Relaxed structures: Sc3AlN4

Biaxial strain was applied to Sc3AlN4 in the (001) plane. Positive strain is tensile. The atoms and the rest of the lattice relaxed, so that the only stress is the imposed one.

Sc3AlN4 (I4/mmm), -1% biaxial strain in the (001) plane, relaxed in PBEsol (Quantum ESPRESSO):
{"group": "I4/mmm", "cell": {"a": 4.36, "c": 8.747}, "sites": [["Al", "2b", 0, 0, 0.5], ["N", "4c", 0, 0.5, 0], ["N", "4e", 0, 0, 0.2591], ["Sc", "2a", 0, 0, 0], ["Sc", "4d", 0, 0.5, 0.25]]}
